Orthorhombic Fe6Al3V2Si from first principles

Fe6Al3V2Si was built from Fe2AlSi (P4/mmm) by replacing 66.7% of the Si by V in an ordered pattern.

The DFT code relaxed the cell in r2SCAN, with the DFT code's soft PAW datasets, plane waves to 500 eV, Gaussian smearing of 0.1 eV. A copy was also relaxed with PBEsol and the machine-learned potential MACE-MPA-0.

Computing times, on virtual CPUs of a shared AMD EPYC server
Method | k-points | One run
r2SCAN | 8×6×8 | 1.9 min on 1 CPU
PBEsol | 8×6×8 | 69 s on 1 CPU
r2SCAN (second run) | 8×6×8 | 62 s on 1 CPU
MACE-MPA-0 | n/a | under 1 s on 1 CPU
One run is the wall time to compute the 12-atom cell from scratch, at fixed geometry with those k-points, plus any analysis of its bands, orbitals and charges, which differs between methods.

The properties listed below are for a state with no moment on Fe. The density of states is a broadened average over interpolated bands, and can be 20% or more from the value at the Fermi level itself. A review of the runs doubts the density of states, as the average over energy may be far from the value at the Fermi level itself, and can even change the other way.

Property | r2SCAN | PBEsol | MACE-MPA-0
Formation energy (eV/atom) | −0.273 | −0.517 | −0.407
Volume per atom (Å³) | 11.15 | 11.08 | 11.41
Bulk modulus (GPa) | n/a | 233 | 190
Density of states within 0.4 eV of E_F (states/eV per atom) | 0.54 | 0.61 | n/a
Shear modulus (GPa) | n/a | 141 | 113
Debye temperature from elasticity (K) | n/a | 673 | 606

It has no band gap in r2SCAN, and the states at the Fermi level are mainly Fe d.

At 0 K, r2SCAN finds no imaginary vibration at the zone centre. Its r2SCAN energy of mixing from Fe2AlSi and Fe2AlV in the P4/mmm structure is −54 meV/atom.

The crystal is orthorhombic (Cmmm). Its primitive cell in POSCAR format:
Fe6Al3V2Si
1.0
2.8082 0 -2.8082
0 5.6627 0
2.8029 0 5.6111
Al V Si Fe
3 2 1 6
Direct
0.4995 0 0.999
0.8339 0 0.6677
0.1667 0 0.3333
0.5039 0.5 0.0078
0.8294 0.5 0.6589
0.1667 0.5 0.3333
0.9999 0.7394 0.9998
0.3334 0.7394 0.6669
0.6667 0.7411 0.3333
0.9999 0.2606 0.9998
0.3334 0.2606 0.6669
0.6667 0.2589 0.3333